Rh4Ni3 (I4/mmm)

Rh4Ni3 was modelled from Ru4Pt3 (I4/mmm) by replacing Pt by Ni, then replacing Ru by Rh.

We optimised the atoms and lattice with plane-wave r2SCAN in VASP, keeping the symmetry. For comparison we relaxed it with PBEsol (VASP) and the machine-learned potential MACE-MPA-0.

Computing times, on virtual CPUs of a shared Intel Xeon server
Method | k-points | One run
r2SCAN (VASP) | 13×13×13 | not given
PBEsol (VASP) | 13×13×13 | not given
MACE-MPA-0 | n/a | under 1 s on 1 CPU
PBEsol+DMFT (w2dynamics) | 14×14×14 | 23 min on 16 CPUs
One run is the wall time to compute the 7-atom cell from scratch, at fixed geometry with those k-points, plus any analysis of its bands, orbitals and charges, which differs between methods. DMFT's k-points and times are for primitive cells, which can have fewer atoms, and one run covers its bands and all the iterations of its loop.

r2SCAN tends to overstate a metal's moments. The density of states is a broadened average over interpolated bands, and can be 20% or more from the value at the Fermi level itself. The spins were started parallel, and another order may lie lower.

Property | Method and value
Formation energy (eV/atom) | r2SCAN gives 0.046, PBEsol gives 0.051, MACE-MPA-0 gives 0.047
Spin moment per atom (μB) | r2SCAN gives 0.83, PBEsol gives 0.10
Volume per atom (Å³) | r2SCAN gives 12.66, PBEsol gives 12.23, MACE-MPA-0 gives 12.97
Bulk modulus (GPa) | MACE-MPA-0 gives 238
Density of states at E_F (states/eV per atom) | r2SCAN gives 1.25, PBEsol gives 1.77

It has no band gap in r2SCAN, and the states at the Fermi level are mainly Rh d and Ni d. Dynamical mean-field theory (PBEsol+DMFT in w2dynamics; U = 8.5 eV and J = 0.93 eV on Ni d; U = 4.5 eV and J = 0.67 eV on Rh d) describes the paramagnet at 600 K. Such results depend on U and J. The paramagnet is a Fermi liquid. It has a mass enhancement of 1.6 and no large unscreened d moment.

At 0 K, MACE-MPA-0 finds no imaginary vibration at the zone centre. In r2SCAN it is unstable against its elements.

The crystal is tetragonal (I4/mmm). Its primitive cell in extended XYZ format, in Å:
7
Lattice="0 -2.6394 0 -2.6394 0 0 1.3197 -1.3197 -12.7166" pbc="T T T"
Rh -1.32 -1.32 -8.952
Rh 0 -2.639 -3.765
Rh -1.32 -1.32 -1.802
Rh 0 -2.639 -10.914
Ni 0 0 0
Ni -1.32 -1.32 -5.549
Ni 0 -2.639 -7.168